Relaxed structures: Ni3Al

In Ni3Al, a fraction x of the Ni atoms was replaced by Pt. Every composition used one cell of 8 atoms with 6 of these sites, and the atoms and the lattice relaxed.

Ni3Al (Pm-3m), spin-polarized, relaxed in r2SCAN:
{"group": "Pm-3m", "cell": {"a": 3.526}, "sites": [["Al", "1a", 0, 0, 0], ["Ni", "3c", 0, 0.5, 0.5]]}

Ni5PtAl2 (I4/mmm), spin-polarized, relaxed in r2SCAN:
{"group": "I4/mmm", "cell": {"a": 5.068, "c": 7.298}, "sites": [["Al", "4c", 0, 0.5, 0], ["Ni", "2a", 0, 0, 0], ["Ni", "8f", 0.25, 0.25, 0.25], ["Pt", "2b", 0, 0, 0.5]]}

Ni5PtAl2 (I4/mmm), spin-polarized, relaxed in PBEsol:
{"group": "I4/mmm", "cell": {"a": 5.066, "c": 7.241}, "sites": [["Al", "4c", 0, 0.5, 0], ["Ni", "2a", 0, 0, 0], ["Ni", "8f", 0.25, 0.25, 0.25], ["Pt", "2b", 0, 0, 0.5]]}

Ni5PtAl2 (I4/mmm), spin-polarized, relaxed in HSE06:
{"group": "I4/mmm", "cell": {"a": 5.08, "c": 7.364}, "sites": [["Al", "4c", 0, 0.5, 0], ["Ni", "2a", 0, 0, 0], ["Ni", "8f", 0.25, 0.25, 0.25], ["Pt", "2b", 0, 0, 0.5]]}

Ni3Pt3Al2 (Fmmm), spin-polarized, relaxed in r2SCAN:
{"group": "Fmmm", "cell": {"a": 7.152, "b": 7.577, "c": 7.68}, "sites": [["Al", "8d", 0.25, 0, 0.25], ["Ni", "4b", 0, 0, 0.5], ["Ni", "8e", 0.25, 0.25, 0], ["Pt", "4a", 0, 0, 0], ["Pt", "8c", 0, 0.25, 0.25]]}

Ni3Pt3Al2 (Fmmm), spin-polarized, relaxed in PBEsol:
{"group": "Fmmm", "cell": {"a": 7.162, "b": 7.55, "c": 7.6}, "sites": [["Al", "8d", 0.25, 0, 0.25], ["Ni", "4b", 0, 0, 0.5], ["Ni", "8e", 0.25, 0.25, 0], ["Pt", "4a", 0, 0, 0], ["Pt", "8c", 0, 0.25, 0.25]]}

NiPt5Al2 (I4/mmm), spin-polarized, relaxed in PBEsol:
{"group": "I4/mmm", "cell": {"a": 5.467, "c": 7.505}, "sites": [["Al", "4c", 0, 0.5, 0], ["Ni", "2b", 0, 0, 0.5], ["Pt", "2a", 0, 0, 0], ["Pt", "8f", 0.25, 0.25, 0.25]]}

NiPt5Al2 (I4/mmm), spin-polarized, relaxed in HSE06:
{"group": "I4/mmm", "cell": {"a": 5.517, "c": 7.483}, "sites": [["Al", "4c", 0, 0.5, 0], ["Ni", "2b", 0, 0, 0.5], ["Pt", "2a", 0, 0, 0], ["Pt", "8f", 0.25, 0.25, 0.25]]}
